Relaxed structures: VSSe

Sheets with different numbers of (0001) layers were taken from layered VSSe, stacked as in the bulk. Each sheet stands free in vacuum, and its atoms and in-plane lattice relaxed.

A sheet of VSSe (P63mc), 1 layer, spin-polarized, relaxed in PBE+D3(BJ) (GPAW):
3
Lattice="3.2229 0 0 -1.6114 2.7911 0 0 0 16.0697" pbc="T T F"
Se 1.611 0.93 6.488
V 0 1.861 8.154
S 1.611 0.93 9.586

A sheet of VSSe (P63mc), 2 layers, spin-polarized, relaxed in PBE+D3(BJ) (GPAW):
6
Lattice="3.2189 0 0 -1.6094 2.7876 0 0 0 22.0508" pbc="T T F"
Se 1.609 0.929 6.469
V 0 1.858 8.136
S 1.609 0.929 9.554
Se 0 1.858 12.496
V 1.609 0.929 14.154
S 0 1.858 15.591

A sheet of VSSe (P63mc), 4 layers, spin-polarized, relaxed in PBE+D3(BJ) (GPAW):
12
Lattice="3.2178 0 0 -1.6089 2.7867 0 0 0 34.0129" pbc="T T F"
Se 1.609 0.929 6.463
V 0 1.858 8.13
S 1.609 0.929 9.547
Se 0 1.858 12.473
V 1.609 0.929 14.131
S 0 1.858 15.55
Se 1.609 0.929 18.462
V 0 1.858 20.12
S 1.609 0.929 21.54
Se 0 1.858 24.466
V 1.609 0.929 26.125
S 0 1.858 27.562
